Relaxed structures: In7GaAsSb7

One point defect at a time was put into In7GaAsSb7: Ga-on-In antisite (site 3 of 7); Sb-on-In antisite (site 6 of 7). The perfect cell has 32 atoms. Its lattice was held, and the atoms relaxed.

In7GaAsSb7 (P1), relaxed in PBEsol:
32
Lattice="-0.6888 -4.5417 7.8245 0.6888 -4.5417 -7.8245 14.8357 2.2709 0.0023" pbc="T T T"
In 8.08 -2.271 -5.854
Sb 1.313 -4.542 -5.279
In 4.108 -4.542 -4.956
Sb 12.41 -4.542 -4.154
In 0.358 -6.813 -3.904
In 0.358 -2.271 -3.904
Sb 8.659 -2.271 -3.117
In 11.464 -2.271 -2.786
Sb 4.693 -4.541 -2.214
In 7.491 -4.542 -1.967
Sb 0.849 -6.813 -1.114
Sb 0.849 -2.271 -1.114
In 3.668 -6.812 -0.928
In 3.668 -2.27 -0.928
As 12.211 -6.813 -0.217
As 12.211 -2.271 -0.217
Ga 14.684 -6.813 -0.02
Ga 14.684 -2.271 -0.02
Sb 8.404 -4.542 0.681
Sb 8.404 0 0.681
In 11.222 -4.542 0.875
In 11.222 0 0.875
Sb 4.58 -6.813 1.715
Sb 4.58 -2.271 1.715
In 7.391 -2.271 1.971
Sb 0.624 -4.542 2.546
In 3.419 -4.542 2.868
Sb 11.722 -4.542 3.671
Sb 7.97 -2.271 4.708
In 10.775 -2.271 5.039
Sb 4.004 -4.541 5.611
In 6.802 -4.542 5.857

A neutral Ga-on-In antisite (site 3 of 7) in In7GaAsSb7 (P1), 32-atom cell, relaxed in PBEsol:
32
Lattice="-0.6888 -4.5417 7.8245 0.6888 -4.5417 -7.8245 14.8357 2.2709 0.0023" pbc="T T T"
In 8.076 -2.269 -5.853
Sb 1.329 -4.535 -5.258
In 4.135 -4.538 -4.915
Sb 12.411 -4.54 -4.153
In 0.359 -6.812 -3.904
Sb 8.599 -2.356 -3.078
In 11.42 -2.288 -2.782
Sb 4.863 -4.541 -2.194
Ga 7.531 -4.543 -1.956
Sb 0.88 -6.801 -1.118
Sb 0.866 -2.282 -1.127
In 3.71 -6.786 -0.943
In 3.7 -2.296 -0.949
As 12.234 -6.81 -0.218
As 12.207 -2.274 -0.222
Ga 14.723 -6.812 -0.016
Ga 14.684 -2.272 -0.025
Sb 8.359 -4.541 0.592
Sb 8.408 0 0.682
In 11.191 -4.545 0.854
In 11.229 0.004 0.872
Sb 4.577 -6.814 1.715
Sb 4.564 -2.27 1.713
In 7.38 -2.272 1.972
Sb 0.609 -4.55 2.547
In 3.409 -4.546 2.87
Sb 11.65 -4.543 3.667
In 14.449 -4.543 3.917
Sb 7.916 -2.186 4.747
In 10.741 -2.253 5.047
Sb 4.008 -4.542 5.611
In 6.81 -4.541 5.853

A neutral Sb-on-In antisite (site 6 of 7) in In7GaAsSb7 (P1), 32-atom cell, relaxed in PBEsol:
32
Lattice="-0.6888 -4.5417 7.8245 0.6888 -4.5417 -7.8245 14.8357 2.2709 0.0023" pbc="T T T"
Sb 8.096 -2.274 -5.821
Sb 1.284 -4.542 -5.278
In 4.072 -4.564 -4.959
Sb 12.403 -4.542 -4.151
In 0.355 -6.812 -3.9
In 0.354 -2.272 -3.902
Sb 8.693 -2.271 -2.952
In 11.521 -2.272 -2.758
Sb 4.659 -4.534 -2.221
In 7.441 -4.584 -1.991
Sb 0.833 -6.812 -1.112
Sb 0.832 -2.271 -1.116
In 3.642 -6.814 -0.961
In 3.637 -2.268 -0.934
As 12.216 -6.812 -0.223
As 12.249 -2.272 -0.2
Ga 14.696 -6.813 -0.026
Ga 14.719 -2.27 -0.015
Sb 8.454 -4.471 0.62
Sb 8.458 -0.075 0.619
In 11.283 -4.541 0.871
In 11.286 -0.001 0.873
Sb 4.512 -6.811 1.708
Sb 4.565 -2.27 1.702
In 7.363 -2.271 1.971
Sb 0.606 -4.543 2.556
In 3.391 -4.517 2.875
Sb 11.711 -4.545 3.671
Sb 7.994 -2.267 4.692
In 10.803 -2.272 5.041
Sb 3.986 -4.548 5.61
In 6.765 -4.495 5.832
